Crystal record: Ti3Mo5 (Imm2)

Ti3Mo5 was derived from Nb3Mo5 (Imm2) by replacing Nb by Ti.

Method
Our DFT code relaxed the cell in r2SCAN, with our DFT code's soft PAW datasets, plane waves to 500 eV, Gaussian smearing of 0.1 eV. A copy was also relaxed with the hybrid HSE06 (our DFT code) and PBEsol (our DFT code).

Computing times, on virtual CPUs of a shared AMD EPYC server
Method | k-points | One run
r2SCAN (our DFT code) | 11×11×11 | 3.2 min on 1 CPU
r2SCAN (VASP) | 11×11×11 | not given
PBEsol (our DFT code) | 11×11×11 | 1.9 min on 1 CPU
r2SCAN+SOC (our DFT code) | 11×11×11 | 2.6 min on 4 CPUs
HSE06 (our DFT code) | 9×9×9 | 78 s on 12 CPUs
HISS (our DFT code) | 9×9×9 | 94 s on 12 CPUs
One run is the wall time to compute the 8-atom cell from scratch, at fixed geometry with those k-points, plus any analysis of its bands, orbitals and charges, which differs between methods.

HSE06 tends to make a metal's bands too wide and its moments too large, so a GGA is often nearer to measurement. The density of states is a broadened average over interpolated bands, and can be 20% or more from the value at the Fermi level itself.

Structure
{"space_group": "Imm2 (No. 44)", "abc_angstrom": [3.155, 4.503, 17.735], "angles": [90, 90, 90], "sites": [["Ti", "2a", 0, 0, 0.999], ["Ti", "2a", 0, 0, 0.7526], ["Ti", "2b", 0.5, 0, 0.134], ["Mo", "2a", 0, 0, 0.5052], ["Mo", "2a", 0, 0, 0.2566], ["Mo", "2b", 0.5, 0, 0.3777], ["Mo", "2b", 0, 0.5, 0.3784], ["Mo", "2b", 0, 0.5, 0.1227]]}

Stability
At 0 K, PBEsol finds no imaginary vibration at the zone centre.

Properties
Formation energy (eV/atom): r2SCAN gives −0.093, HSE06 gives −0.055, PBEsol gives −0.110
Volume per atom (Å³): r2SCAN gives 15.75, HSE06 gives 15.61, PBEsol gives 15.34
Bulk modulus (GPa): PBEsol gives 204
Density of states at E_F (states/eV per atom): r2SCAN gives 1.08, HSE06 gives 0.82, PBEsol gives 1.11
Shear modulus (GPa): PBEsol gives 50
Debye temperature from elasticity (K): PBEsol gives 328

It has no band gap in r2SCAN, and the states at the Fermi level are mainly Mo d and Ti d. It has none in HSE06 or HISS either.